Relaxed structures: Mn3FeNi4

In Mn3FeNi4, every Ni atom was replaced by Co, Pd or Pt. Each began in the structure of Mn3FeNi4, and the atoms and the lattice relaxed within its symmetry.

Mn3FePt4 (P2/m), held on the lattice of Mn3FeNi4, spin-polarized, relaxed in PBEsol (VASP):
{"group": "P2/m", "cell": {"a": 4.168, "b": 2.708, "c": 8.296, "beta": 99.21}, "sites": [["Fe", "1c", 0, 0, 0.5], ["Mn", "1a", 0, 0, 0], ["Mn", "2m", 0.4575, 0, 0.7439], ["Pt", "1e", 0.5, 0.5, 0], ["Pt", "1h", 0.5, 0.5, 0.5], ["Pt", "2n", 0.0348, 0.5, 0.249]]}
